CrRu2ZnN (P4/mmm)

This crystal was modelled from CrFe2ZnN (P4/mmm) by replacing Fe by Ru.

PBEsol: plane-wave DFT (our DFT code), gave the structure
HSE06: hybrid DFT (VASP), at the PBEsol geometry
SevenNet-0: machine-learned potential, relaxed for itself
r2SCAN: meta-GGA DFT (our DFT code), relaxed for itself

Computing times, on virtual CPUs of a shared AMD EPYC server
Method | k-points | One run
PBEsol (our DFT code) | 10×10×10 | 56 s on 1 CPU
r2SCAN (our DFT code) | 10×10×10 | 37 s on 1 CPU
HSE06 (VASP) | 8×8×8 | not given
RPA@PBEsol (VASP) | n/a | not given
SevenNet-0 | n/a | under 1 s on 1 CPU
PBEsol+DMFT (w2dynamics) | 14×14×14 | not given
One run is the wall time to compute the 5-atom cell from scratch, at fixed geometry with those k-points, plus any analysis of its bands, orbitals and charges, which differs between methods. HSE06 (VASP) takes its exact exchange from every second k-point along each axis. The RPA's time for a cell covers about twenty starts of its program, on the primitive cell and several k-meshes, which count as one run. DMFT's k-points and times are for primitive cells, which can have fewer atoms, and one run covers its bands and all the iterations of its loop.

HSE06 tends to make a metal's bands too wide and its moments too large, so a GGA is often nearer to measurement. The density of states is a broadened average over interpolated bands, and can be 20% or more from the value at the Fermi level itself. Bulk CrRu2ZnN was computed with parallel spins. At its relaxed geometry under PBEsol, the lower of two antiparallel starts ends within 15 meV per magnetic atom, so the true order is left open.

Tetragonal, P4/mmm (No. 123), with a = 3.978 Å, c = 3.794 Å
N 1b (0, 0, 1/2)
Cr 1a (0, 0, 0)
Ru 2e (0, 1/2, 1/2)
Zn 1c (1/2, 1/2, 0)

At 0 K, PBEsol finds it unstable, with imaginary vibration at the zone centre (down to 103i cm⁻¹), though r2SCAN finds no imaginary vibration at the zone centre. The RPA's numerical error is about 5 meV per atom in a crystal with a clear gap and 15 in one without (40 in a magnetic metal), or at times three times that, so it doesn't resolve smaller differences. Its formation energies count from magnetic elements whose own energies can be 0.1 to 0.2 eV per atom off. In RPA@PBEsol (VASP), at the PBEsol geometry and so with some strain energy, this crystal's formation energy from the elements is 0.014 eV/atom.

Property | PBEsol | HSE06 | SevenNet-0 | r2SCAN
Formation energy (eV/atom) | −0.071 | n/a | −0.122 | −0.098
Spin moment per atom (μB) | 0.44 | 0.51 | n/a | 0.49
Volume per atom (Å³) | 12.01 | n/a | 12.66 | 12.39
Bulk modulus (GPa) | 244 | n/a | 291 | 223
Density of states at E_F (states/eV per atom) | 0.62 | 0.15 | n/a | 0.37
Shear modulus (GPa) | 131 | n/a | 38 | 119

It has no band gap in PBEsol, and the states at the Fermi level are mainly Ru d and Cr d. It has none in HSE06 either. GAM in the program VASP disagrees on the formation energy, giving 0.136 eV/atom. The hybrid HSE06 in our DFT code has no result, as its electronic state failed the program's own checks. Dynamical mean-field theory (PBEsol+DMFT in w2dynamics; U = 5.7 eV and J = 0.7 eV on Cr d; U = 4.8 eV and J = 0.62 eV on Ru d; a static U of 6 eV on N p) describes the paramagnet at 600 K. Such results depend on U and J, and some true Mott insulators stay metals. The paramagnet is a bad metal, in which d electrons of Cr scatter too strongly to form quasiparticles, so it has no mass enhancement. It has unscreened d moments of up to 2.2 μB.